TiVGe2Si2 (P2)

This crystal was modelled from TiGeSi (F222; itself made from TiSi2 by substitution) by making a 2 + 2 superlattice of Ti and V (001) planes (on the ordered crystal's own axes).

PBE: plane-wave DFT, gave the structure
SevenNet-l3i5: machine-learned potential, relaxed for itself
r2SCAN: meta-GGA DFT, relaxed for itself

Computing times, on virtual CPUs of a shared Intel Xeon (Granite Rapids) server
Method | k-points | One run
PBE | 8×8×4 | 2.6 min on 2 CPUs
r2SCAN | 8×8×4 | 3.7 min on 2 CPUs
SevenNet-l3i5 | n/a | 1.2 s on 1 CPU
One run is the wall time to compute the 12-atom cell from scratch, at fixed geometry with those k-points, plus any analysis of its bands, orbitals and charges, which differs between methods.

The density of states is a broadened average over interpolated bands, and can be 20% or more from the value at the Fermi level itself.

The crystal is monoclinic (P2). Its primitive cell in extended XYZ format, in Å:
12
Lattice="2.389 -4.1884 0 -4.8213 0.0139 0 0 0 -8.6011" pbc="T T T"
Si -0.012 -1.405 -6.476
Si -1.197 -3.49 -2.126
Si -2.421 -2.769 -6.476
Si -1.235 -0.684 -2.126
V -1.216 -2.087 -8.594
V -2.411 0.007 -6.458
Ti 0 0 -4.309
Ti 1.194 -2.094 -2.141
Ge 1.194 -3.499 -8.577
Ge -2.397 -1.397 -4.324
Ge -3.626 -0.676 -8.577
Ge -0.035 -2.778 -4.324

Property | PBE | SevenNet-l3i5 | r2SCAN
Formation energy (eV/atom) | −0.362 | −0.382 | −0.331
Volume per atom (Å³) | 14.45 | 14.40 | 14.15
Bulk modulus (GPa) | n/a | 141 | n/a
Density of states within 0.4 eV of E_F (states/eV per atom) | 0.42 | n/a | 0.38

It has no band gap in PBE, and the states at the Fermi level are mainly V d and Ti d.

At 0 K, SevenNet-l3i5 finds no imaginary vibration in a supercell of 48 atoms.